Relaxed structures: Sr5Al9

One point defect at a time was put into Sr5Al9: Al vacancy (3-fold site); Al vacancy (11-fold site); Sr vacancy (18-fold site). The perfect cell has 28 atoms. Its lattice was held, and the atoms relaxed.

Sr5Al9 (R-3m), relaxed in PBE (VASP):
{"group": "R-3m", "cell": {"a": 5.866, "c": 35.718}, "sites": [["Al", "3a", 0, 0, 0], ["Al", "6c", 0, 0, 0.1243], ["Al", "18h", 0.0078, 0.5039, 0.2675], ["Sr", "3b", 0, 0, 0.5], ["Sr", "6c", 0, 0, 0.2168], ["Sr", "6c", 0, 0, 0.3168]]}

A neutral Al vacancy (3-fold site) in Sr5Al9 (R-3m), 28-atom cell, relaxed in PBE (VASP):
27
Lattice="5.8661 0 0 -2.933 -5.0802 0 -2.933 1.6934 -23.812" pbc="T T T"
Al 0 -3.387 -23.791
Sr -2.933 -1.693 -23.208
Al 0 -1.642 -21.427
Al -1.422 0.821 -21.427
Al 1.422 0.821 -21.427
Sr -2.933 -1.693 -19.601
Al 0 -3.387 -19.308
Sr 0 0 -18.015
Sr 0 -3.387 -16.082
Al -2.933 -3.418 -14.325
Al -1.44 -0.831 -14.325
Al 1.44 -0.831 -14.325
Sr 0 -3.387 -12.537
Al 2.933 -1.693 -11.851
Sr 0 0 -11.28
Al -1.423 -2.565 -9.555
Al 1.423 -2.565 -9.555
Al 2.933 0.05 -9.555
Sr 0 0 -7.733
Al 2.933 -1.693 -7.475
Sr 0 -3.387 -5.952
Al 0 0 -4.422
Sr 2.933 -1.693 -4.167
Al -1.429 -4.212 -2.334
Al 1.429 -4.212 -2.334
Al 0 -1.737 -2.334
Sr 2.933 -1.693 -0.581

A neutral Al vacancy (11-fold site) in Sr5Al9 (R-3m), 28-atom cell, relaxed in PBE (VASP):
27
Lattice="5.8661 0 0 -2.933 -5.0802 0 -2.933 1.6934 -23.812" pbc="T T T"
Sr -2.933 -1.715 -23.23
Al 0 -1.69 -21.484
Al -1.431 0.792 -21.472
Al 1.431 0.792 -21.472
Sr -2.933 -1.745 -19.636
Al 0 -3.433 -19.385
Sr 0 -0.074 -17.933
Al -2.933 -1.758 -16.322
Sr 0 -3.429 -16.1
Al -1.479 -0.936 -14.216
Al 1.479 -0.936 -14.216
Sr 0 -3.328 -12.464
Al 2.933 -1.542 -11.777
Sr 0 0.059 -11.345
Al -1.422 -2.498 -9.539
Al 1.422 -2.498 -9.539
Al 2.933 0.124 -9.543
Sr 0 0.063 -7.75
Al 2.933 -1.633 -7.472
Sr 0 -3.36 -5.99
Al 0 0.011 -4.452
Sr 2.933 -1.686 -4.169
Al -1.431 -4.215 -2.361
Al 1.431 -4.215 -2.361
Al 0 -1.732 -2.364
Sr 2.933 -1.703 -0.603
Al 0 -0.011 -0.009

A neutral Sr vacancy (18-fold site) in Sr5Al9 (R-3m), 28-atom cell, relaxed in PBE (VASP):
{"group": "R-3m", "cell": {"a": 5.866, "c": 71.436}, "sites": [["Al", "6c", 0, 0, 0.1905], ["Al", "6c", 0, 0, 0.2508], ["Al", "6c", 0, 0, 0.3128], ["Al", "18h", 0.0075, 0.5037, 0.6169], ["Al", "18h", 0.0088, 0.5044, 0.1148], ["Sr", "3a", 0, 0, 0], ["Sr", "6c", 0, 0, 0.0912], ["Sr", "6c", 0, 0, 0.1442], ["Sr", "6c", 0, 0, 0.3583], ["Sr", "6c", 0, 0, 0.4075]]}
